Orthorhombic Sr2CaAu from first principles

This crystal was derived from Sr2MgAu (Amm2) by replacing Mg by Ca.

How was it computed?
Structure relaxed by r2SCAN in our DFT code. Relaxed separately: PBEsol (our DFT code).

Computing times, on virtual CPUs of a shared AMD EPYC server
Method | k-points | One run
r2SCAN (our DFT code) | 8×8×8 | 97 s on 1 CPU
PBEsol (our DFT code) | 8×8×8 | 65 s on 1 CPU
MS-B86bl (VASP) | 8×8×8 | not given
r2SCAN+SOC (our DFT code) | 8×8×8 | 1.7 min on 2 CPUs
HSE06 (our DFT code) | 7×7×7 | 93 s on 6 CPUs
HSEsol (our DFT code) | 7×7×7 | 69 s on 6 CPUs
One run is the wall time to compute the 4-atom cell from scratch, at fixed geometry with those k-points, plus any analysis of its bands, orbitals and charges, which differs between methods.

The cell's proportions changed by 46% as it relaxed. The plasma energy is the unscreened one, from the bands' slopes on the Fermi surface, which was sampled on a fine grid of its own, and not on the k-mesh. It is not the plasmon's energy, which is shifted by transitions between bands. Among metals that have been measured, Drude fits to optical data mostly come within 10% of such values for simple and noble metals. They are up to about 40% lower for transition metals and their compounds, and lower still for strongly correlated ones. The mean over directions is a root mean square. Spin-orbit coupling can matter with Au: in tests on metals with 5d elements, it lowered the plasma energy by 5% typically and 17% at most. The product ρλ of resistivity and mean free path follows from the Fermi surface alone, which was sampled on a fine grid of its own, and not on the k-mesh. It assumes one mean free path λ for all electrons, and gives neither ρ nor λ by itself. The smaller it is, the less resistivity a thin film's or wire's surfaces add. As a guide to real films it is rough: among metals that have been measured, fits to resistivity against thickness match it for some, and are larger for most, at times tenfold. The mean over directions is a harmonic one. Spin-orbit coupling can matter with Au: in tests on W and Pt, it raised ρλ by 10 to 25%.

What does the calculation predict?
Formation energy (eV/atom): r2SCAN gives −0.394, PBEsol gives −0.351
Volume per atom (Å³): r2SCAN gives 40.07, PBEsol gives 38.21
Drude plasma energy (mean over directions), in eV: r2SCAN gives 2.85, PBEsol gives 2.74
Resistivity times mean free path, ρλ (mean over directions), in 10⁻¹⁶ Ω m²: r2SCAN gives 27.8, PBEsol gives 28.6

It has no band gap in r2SCAN. It has none in HSE06 or HSEsol either. Local-orbital WC in the program SIESTA has no result, as it relaxes the crystal to another structure.

What is known of its stability?
At 0 K, PBEsol finds an imaginary vibration in a supercell of 108 atoms, which may only come from too few k-points, though PBEsol in the program VASP finds no imaginary vibration at the zone centre.

Where are the atoms?
The crystal is orthorhombic, Amm2 (No. 38), with a = 4.148 Å, b = 4.775 Å, c = 16.186 Å. Its sites are Ca 2a (0, 0, 0.3176); Sr 2a (0, 0, 0.9953), 2b (1/2, 0, 0.6585); Au 2b (1/2, 0, 0.4580).